Relaxed structures: AuAg15In4

One point defect at a time was put into AuAg15In4: Ag vacancy (site 5 of 6); Au-on-In antisite (site 1 of 2). The perfect cell has 40 atoms. Its lattice was held, and the atoms relaxed.

A neutral Ag vacancy (site 5 of 6) in AuAg15In4 (P4/mmm), 40-atom cell, relaxed in r2SCAN:
39
Lattice="4.1556 4.1556 0 4.1556 -4.1556 0 0 4.1556 -20.9991" pbc="T T T"
Ag 4.156 0.062 -20.928
Au 2.08 2.078 -20.948
Au 6.231 2.078 -20.948
Ag 4.156 4.094 -20.928
Ag 2.078 4.156 -18.977
Ag 6.233 4.156 -18.977
Ag 4.156 6.233 -18.987
In 2.128 2.078 -16.983
In 6.183 2.078 -16.983
Ag 4.156 -0.012 -16.896
Ag 4.156 4.168 -16.896
Ag 4.156 2.078 -14.818
Ag 2.078 4.156 -14.78
Ag 6.233 4.156 -14.78
Ag 4.156 6.233 -14.78
Ag 4.156 0.007 -12.651
Ag 4.156 4.148 -12.651
In 2.081 2.078 -12.649
In 6.23 2.078 -12.649
Ag 4.156 2.078 -10.513
Ag 2.078 4.156 -10.514
Ag 6.233 4.156 -10.514
Ag 4.156 6.233 -10.519
Ag 4.156 0.002 -8.377
In 2.078 2.078 -8.382
In 6.234 2.078 -8.382
Ag 4.156 4.154 -8.377
Ag 4.156 -2.078 -6.245
Ag 2.078 0 -6.241
Ag 6.233 0 -6.241
Ag 4.156 2.078 -6.229
Ag 4.156 0.002 -4.107
In 2.071 2.078 -4.081
In 6.241 2.078 -4.081
Ag 4.156 4.154 -4.107
Ag 4.156 -2.078 -1.979
Ag 2.078 0 -1.964
Ag 6.233 0 -1.964
Ag 4.156 2.078 -1.982

A neutral Ag vacancy (site 5 of 6) in AuAg15In4 (P4/mmm), 40-atom cell, relaxed in PBEsol:
39
Lattice="4.1108 4.1108 0 4.1108 -4.1108 0 0 4.1108 -20.7394" pbc="T T T"
Ag 4.111 0.053 -20.673
Au 2.062 2.055 -20.688
Au 6.159 2.055 -20.688
Ag 4.111 4.058 -20.673
Ag 2.055 4.111 -18.741
Ag 6.166 4.111 -18.741
Ag 4.111 6.166 -18.748
In 2.112 2.055 -16.773
In 6.109 2.055 -16.773
Ag 4.111 -0.018 -16.684
Ag 4.111 4.129 -16.684
Ag 4.111 2.055 -14.63
Ag 2.055 4.111 -14.601
Ag 6.166 4.111 -14.601
Ag 4.111 6.166 -14.593
Ag 4.111 0.007 -12.497
In 2.058 2.055 -12.492
In 6.164 2.055 -12.492
Ag 4.111 4.104 -12.497
Ag 4.111 2.055 -10.383
Ag 2.055 4.111 -10.383
Ag 6.166 4.111 -10.383
Ag 4.111 6.166 -10.39
Ag 4.111 0.001 -8.271
In 2.055 2.055 -8.277
In 6.166 2.055 -8.277
Ag 4.111 4.109 -8.271
Ag 4.111 -2.055 -6.165
Ag 2.055 0 -6.163
Ag 6.166 0 -6.163
Ag 4.111 2.055 -6.153
Ag 4.111 0.002 -4.059
Ag 4.111 4.109 -4.059
In 2.051 2.055 -4.03
In 6.171 2.055 -4.03
Ag 4.111 -2.055 -1.959
Ag 4.111 2.055 -1.958
Ag 2.055 0 -1.943
Ag 6.166 0 -1.943

A neutral Au-on-In antisite (site 1 of 2) in AuAg15In4 (P4/mmm), 40-atom cell, relaxed in r2SCAN:
{"group": "I4mm", "cell": {"a": 5.877, "c": 41.998}, "sites": [["Ag", "4b", 0, 0.5, 0.0984], ["Ag", "4b", 0, 0.5, 0.1996], ["Ag", "4b", 0, 0.5, 0.301], ["Ag", "4b", 0, 0.5, 0.4017], ["Ag", "4b", 0, 0.5, 0.4993], ["Ag", "8c", 0.2483, 0.2483, 0.4511], ["Ag", "8c", 0.2484, 0.2484, 0.3519], ["Ag", "8c", 0.2496, 0.2496, 0.7503], ["Ag", "8c", 0.2497, 0.2497, 0.0477], ["Ag", "8c", 0.25, 0.25, 0.149], ["Au", "2a", 0, 0, 0.4015], ["Au", "2a", 0, 0, 0.4996], ["Au", "2a", 0, 0, 0.9992], ["In", "2a", 0, 0, 0.0979], ["In", "2a", 0, 0, 0.1997], ["In", "2a", 0, 0, 0.3009], ["In", "2a", 0, 0, 0.5979], ["In", "2a", 0, 0, 0.6996], ["In", "2a", 0, 0, 0.8015], ["In", "2a", 0, 0, 0.9021]]}

A neutral Au-on-In antisite (site 1 of 2) in AuAg15In4 (P4/mmm), 40-atom cell, relaxed in PBEsol:
{"group": "I4mm", "cell": {"a": 5.814, "c": 41.479}, "sites": [["Ag", "4b", 0, 0.5, 0.0985], ["Ag", "4b", 0, 0.5, 0.1996], ["Ag", "4b", 0, 0.5, 0.3011], ["Ag", "4b", 0, 0.5, 0.4016], ["Ag", "4b", 0, 0.5, 0.4993], ["Ag", "8c", 0.2482, 0.2482, 0.451], ["Ag", "8c", 0.2483, 0.2483, 0.3519], ["Ag", "8c", 0.2495, 0.2495, 0.7504], ["Ag", "8c", 0.2496, 0.2496, 0.0478], ["Ag", "8c", 0.2499, 0.2499, 0.149], ["Au", "2a", 0, 0, 0.4016], ["Au", "2a", 0, 0, 0.4996], ["Au", "2a", 0, 0, 0.9991], ["In", "2a", 0, 0, 0.0978], ["In", "2a", 0, 0, 0.1998], ["In", "2a", 0, 0, 0.3009], ["In", "2a", 0, 0, 0.5978], ["In", "2a", 0, 0, 0.6996], ["In", "2a", 0, 0, 0.8015], ["In", "2a", 0, 0, 0.9022]]}
